Relaxed structures: InGa2Al2Sb5

Films of InGa2Al2Sb5 with (11-20) faces were cut to different thicknesses. Each has the bulk's composition, and bare surfaces. Indices refer to the conventional cell of the ordered crystal (R3m). The in-plane lattice was held at the bulk's, and all atoms relaxed.

The (11-20) surface of InGa2Al2Sb5 (R3m), 4.5 Å film, relaxed in PBE:
20
Lattice="18.3704 -0.0011 0 -1.0817 7.6462 0 0 0 15.232" pbc="T T F"
Sb 12.656 5.845 6.036
Sb 17.207 1.447 6.229
Sb 9.551 2.784 6.259
Sb 2.029 4.428 6.266
Sb 5.254 7.414 6.264
In 14.7 0.57 7.304
Ga 7.202 2.067 7.326
Al 10.394 5.124 7.277
Ga 2.897 6.731 7.328
Al -0.31 3.727 7.372
Ga 3.438 2.908 7.901
In 14.159 4.393 7.93
Ga 6.661 5.891 7.905
Al -0.851 7.55 7.86
Al 10.935 1.301 7.957
Sb 2.57 0.604 8.964
Sb 5.795 3.591 8.966
Sb 16.667 5.27 9.003
Sb 9.009 6.607 8.974
Sb 13.197 2.022 9.198

The (11-20) surface of InGa2Al2Sb5 (R3m), 6.7 Å film, relaxed in PBE:
30
Lattice="18.3704 -0.0011 0 -1.0817 7.6462 0 0 0 17.4609" pbc="T T F"
Sb 12.839 5.608 6.082
Sb 17.485 1.179 6.271
Sb 9.681 2.65 6.284
Sb 2.228 4.212 6.288
Sb 5.445 7.241 6.293
In 14.742 0.58 6.819
Ga 7.165 2.105 6.994
Al -0.286 3.677 7.028
Al 10.369 5.147 6.985
Ga 2.916 6.71 6.981
Al 18.255 0.281 8.731
Sb 2.598 0.57 8.73
Al 10.486 1.752 8.731
Sb 13.19 2.025 8.731
Ga 3.045 3.277 8.73
Sb 5.758 3.613 8.73
In 13.764 4.829 8.73
Sb 16.669 5.215 8.731
Ga 6.27 6.309 8.73
Sb 8.992 6.675 8.731
Al -0.286 3.677 10.433
Ga 7.164 2.105 10.467
Al 10.368 5.147 10.477
Ga 2.916 6.71 10.479
In 14.742 0.58 10.643
Sb 17.485 1.179 11.19
Sb 9.68 2.651 11.178
Sb 2.229 4.212 11.172
Sb 5.445 7.241 11.167
Sb 12.839 5.607 11.379

The (11-20) surface of InGa2Al2Sb5 (R3m), 8.9 Å film, relaxed in PBE:
40
Lattice="18.3704 -0.0011 0 -1.0817 7.6462 0 0 0 19.6898" pbc="T T F"
Sb 12.803 5.642 5.943
Sb 17.484 1.179 6.245
Sb 9.688 2.641 6.269
Sb 2.259 4.212 6.286
Sb 5.423 7.248 6.289
In 14.781 0.511 6.92
Ga 7.218 2.053 7.11
Al -0.21 3.617 7.135
Al 10.422 5.101 7.053
Ga 2.943 6.67 7.111
In 13.885 4.724 8.451
Al 18.306 0.184 8.619
Al 10.589 1.644 8.616
Ga 3.161 3.184 8.628
Ga 6.356 6.219 8.618
Sb 2.627 0.521 8.825
Sb 13.264 1.972 8.813
Sb 5.839 3.554 8.827
Sb 16.732 5.147 8.796
Sb 9.045 6.604 8.796
Sb 17.272 1.324 10.894
Sb 9.586 2.781 10.893
Sb 2.085 4.344 10.865
Sb 12.723 5.795 10.877
Sb 5.298 7.377 10.863
Ga 6.897 2.395 11.072
Al 17.765 4.007 11.071
Al 10.048 5.467 11.074
Ga 2.621 7.007 11.062
In 14.426 0.901 11.239
Al 10.963 1.278 12.637
Ga 3.484 2.847 12.579
Ga 6.678 5.876 12.58
Al -0.752 7.441 12.555
In 14.24 4.334 12.771
Sb 2.799 0.389 13.404
Sb 5.964 3.425 13.4
Sb 16.943 5.003 13.445
Sb 9.147 6.465 13.421
Sb 13.344 1.819 13.747
